Crystal record: Ru6CoAg (Pm-3)

The starting structure is that of Mo3Pt (Pm-3n), with Pt replaced by equal parts of Co and Ag and Mo replaced by Ru in one ordered arrangement.

How was it computed?
Structure relaxed by r2SCAN in the program VASP. Relaxed separately: PBEsol (VASP).

Computing times, on virtual CPUs of a shared AMD EPYC server
Method | k-points | One run
r2SCAN (VASP) | 8×8×8 | not given
r2SCAN (GPAW) | 8×8×8 | 10 min on 8 CPUs
PBEsol (VASP) | 8×8×8 | not given
PBEsol+DMFT (w2dynamics) | 10×10×10 | not given
One run is the wall time to compute the 8-atom cell from scratch, at fixed geometry with those k-points, plus any analysis of its bands, orbitals and charges, which differs between methods. DMFT's k-points and times are for primitive cells, which can have fewer atoms, and one run covers its bands and all the iterations of its loop.

A machine-learned potential finds that this structure, once disturbed, distorts and gains at least 96 meV per atom. r2SCAN tends to overstate a metal's moments. The density of states is a broadened average over interpolated bands, and can be 20% or more from the value at the Fermi level itself. Bulk Ru6CoAg was computed with parallel spins. At its relaxed geometry under PBEsol, one antiparallel start ends about 90 meV per magnetic atom higher, and no other order was tried. That test may not hold for r2SCAN, which finds much larger moments.

What does the calculation predict?
Method | Formation energy (eV/atom) | Spin moment per atom (μB) | Volume per atom (Å³) | Density of states at E_F (states/eV per atom)
r2SCAN | 0.590 | 0.33 | 14.01 | 1.28
PBEsol | 0.592 | 0.16 | 13.68 | 1.28

It has no band gap in r2SCAN, and the states at the Fermi level are mainly Ru d. With 11×11×11 k-points in place of 8×8×8, r2SCAN gives a spin moment per atom of 0.37 μB. GAM in the program VASP disagrees on the spin moment per atom, giving 0.64 μB. Dynamical mean-field theory (PBEsol+DMFT in w2dynamics; U = 7.3 eV and J = 0.88 eV on Co d; U = 4.7 eV and J = 0.62 eV on Ru d) describes the paramagnet at 600 K. Such results depend on U and J. The paramagnet is a Fermi liquid. It has a mass enhancement of 1.6 and unscreened d moments of up to 0.8 μB.

What is known of its stability?
At 0 K, the machine-learned potential MACE-MPA-0 finds it unstable, with imaginary vibration at the zone centre (down to 90i cm⁻¹). In r2SCAN it is unstable against its elements.

Where are the atoms?
data_Ru6CoAg
_symmetry_space_group_name_H-M 'Pm-3'
_symmetry_Int_Tables_number 200
_cell_length_a 4.822
_cell_length_b 4.822
_cell_length_c 4.822
_cell_angle_alpha 90
_cell_angle_beta 90
_cell_angle_gamma 90
loop_
_atom_site_label
_atom_site_fract_x
_atom_site_fract_y
_atom_site_fract_z
Co1 0 0 0
Ru1 0 0.5 0.2443
Ag1 0.5 0.5 0.5